Relaxed structures: HfTa4NbC6

In HfTa4NbC6, one C atom in 12 (site 1 of 4) was replaced by B or O. All runs used one cell of 24 atoms, in which the atoms and the lattice relaxed.

HfTa4NbC6 (P2/m), relaxed in PBEsol (VASP):
{"group": "P2/m", "cell": {"a": 5.474, "b": 3.161, "c": 7.733, "beta": 90.03}, "sites": [["C", "1b", 0, 0.5, 0], ["C", "1d", 0.5, 0, 0], ["C", "2m", 0.1643, 0, 0.3294], ["C", "2n", 0.3307, 0.5, 0.6721], ["Hf", "1g", 0.5, 0, 0.5], ["Nb", "1f", 0, 0.5, 0.5], ["Ta", "2m", 0.1647, 0, 0.8355], ["Ta", "2n", 0.3327, 0.5, 0.1658]]}

HfTa4NbC6 (P2/m), relaxed in r2SCAN (VASP):
{"group": "P2/m", "cell": {"a": 5.507, "b": 3.18, "c": 7.778, "beta": 90.01}, "sites": [["C", "1b", 0, 0.5, 0], ["C", "1d", 0.5, 0, 0], ["C", "2m", 0.1649, 0, 0.3287], ["C", "2n", 0.3313, 0.5, 0.6723], ["Hf", "1g", 0.5, 0, 0.5], ["Nb", "1f", 0, 0.5, 0.5], ["Ta", "2m", 0.1641, 0, 0.8354], ["Ta", "2n", 0.3326, 0.5, 0.1657]]}

B substituting for C (site 1 of 4) in HfTa4NbC6 (P2/m), 1 in 12, relaxed in PBEsol (VASP):
{"group": "C2/m", "cell": {"a": 10.973, "b": 6.339, "c": 9.493, "beta": 125.31}, "sites": [["B", "2a", 0, 0, 0], ["C", "2b", 0, 0.5, 0], ["C", "4e", 0.25, 0.25, 0], ["C", "4i", 0.1664, 0, 0.6687], ["C", "4i", 0.1671, 0.5, 0.6706], ["C", "8j", 0.0793, 0.2507, 0.3285], ["Hf", "4i", 0.25, 0, 0.4992], ["Nb", "4h", 0, 0.2512, 0.5], ["Ta", "4i", 0.0857, 0.5, 0.8359], ["Ta", "4i", 0.0863, 0, 0.835], ["Ta", "8j", 0.1675, 0.2519, 0.1669]]}

O substituting for C (site 1 of 4) in HfTa4NbC6 (P2/m), 1 in 12, relaxed in PBEsol (VASP):
{"group": "C2/m", "cell": {"a": 10.968, "b": 6.33, "c": 9.476, "beta": 125.32}, "sites": [["C", "2b", 0, 0.5, 0], ["C", "4e", 0.25, 0.25, 0], ["C", "4i", 0.0005, 0.5, 0.3343], ["C", "4i", 0.0038, 0, 0.673], ["C", "8j", 0.2464, 0.249, 0.3251], ["Hf", "4i", 0.2482, 0, 0.497], ["Nb", "4h", 0, 0.2531, 0.5], ["O", "2a", 0, 0, 0], ["Ta", "4i", 0.2388, 0.5, 0.8305], ["Ta", "4i", 0.2492, 0.5, 0.1634], ["Ta", "8j", 0.003, 0.2643, 0.83]]}

O substituting for C (site 1 of 4) in HfTa4NbC6 (P2/m), 1 in 12, relaxed in r2SCAN (VASP):
{"group": "C2/m", "cell": {"a": 11.033, "b": 6.365, "c": 9.535, "beta": 125.26}, "sites": [["C", "2b", 0, 0.5, 0], ["C", "4e", 0.25, 0.25, 0], ["C", "4i", 0.0015, 0.5, 0.3349], ["C", "4i", 0.0041, 0, 0.674], ["C", "8j", 0.2459, 0.249, 0.3247], ["Hf", "4i", 0.2476, 0, 0.4965], ["Nb", "4h", 0, 0.2548, 0.5], ["O", "2a", 0, 0, 0], ["Ta", "4i", 0.2372, 0.5, 0.8295], ["Ta", "4i", 0.2497, 0.5, 0.1634], ["Ta", "8j", 0.0032, 0.2663, 0.8297]]}
